Relaxed structures: SrRhBi

Films of SrRhBi were cut with (010) or (100) faces. Each has the bulk's composition, and bare surfaces. Indices refer to the conventional cell of the ordered crystal (P21/m). The in-plane lattice was held at the bulk's, and all atoms relaxed.

SrRhBi (P21/m), relaxed in r2SCAN+SOC:
{"group": "P2_1/m", "cell": {"a": 5.711, "b": 4.581, "c": 7.111, "beta": 104.44}, "sites": [["Bi", "2e", 0.28, 0.75, 0.7304], ["Rh", "2e", 0.3613, 0.25, 0.9393], ["Sr", "2e", 0.2067, 0.75, 0.2257]]}

The (010) surface of SrRhBi (P21/m), 9.0 Å film, relaxed in r2SCAN+SOC:
12
Lattice="7.1097 0.1653 0 -1.5525 5.4953 0 0 0 19.7515" pbc="T T F"
Bi 5.741 2.064 6.137
Sr 2.303 1.268 7.035
Rh 0.492 3.586 7.034
Sr 4.672 4.695 8.273
Rh 6.318 2.206 8.762
Bi 1.331 4.102 9.461
Bi 4.226 1.559 10.29
Rh -0.76 3.454 10.989
Sr 0.885 0.965 11.478
Rh 5.065 2.075 12.717
Sr 3.255 4.393 12.716
Bi -0.184 3.597 13.615

The (100) surface of SrRhBi (P21/m), 10.9 Å film, relaxed in r2SCAN:
12
Lattice="4.5893 0 0 0 7.1241 0 0 0 21.5111" pbc="T T F"
Sr 3.442 1.126 6.648
Bi 3.442 4.779 6.61
Rh 1.147 6.082 7.177
Rh 3.442 6.395 8.81
Bi 1.147 0.627 9.309
Sr 1.147 4.17 9.525
Sr 3.442 6.713 11.986
Bi 3.442 3.131 12.202
Rh 1.147 4.488 12.701
Rh 3.442 4.801 14.334
Sr 1.147 2.633 14.864
Bi 1.147 6.104 14.901

The (100) surface of SrRhBi (P21/m), 10.9 Å film, relaxed in PBEsol:
12
Lattice="4.5044 0 0 0 7.101 0 0 0 21.5111" pbc="T T F"
Bi 3.378 4.852 6.637
Sr 3.378 1.203 6.721
Rh 1.126 6.18 7.227
Rh 3.378 6.434 8.864
Bi 1.126 0.713 9.401
Sr 1.126 4.225 9.512
Sr 3.378 6.622 11.999
Bi 3.378 3.033 12.111
Rh 1.126 4.414 12.647
Rh 3.378 4.667 14.284
Sr 1.126 2.543 14.79
Bi 1.126 5.995 14.874

The (100) surface of SrRhBi (P21/m), 10.9 Å film, relaxed in r2SCAN+SOC:
12
Lattice="4.581 0 0 0 7.1088 0 0 0 21.5111" pbc="T T F"
Sr 3.436 1.069 6.634
Bi 3.436 4.706 6.598
Rh 1.145 6.016 7.183
Rh 3.436 6.342 8.796
Bi 1.145 0.602 9.307
Sr 1.145 4.134 9.543
Sr 3.436 6.725 11.968
Bi 3.436 3.148 12.204
Rh 1.145 4.517 12.715
Rh 3.436 4.843 14.329
Sr 1.145 2.681 14.878
Bi 1.145 6.153 14.913
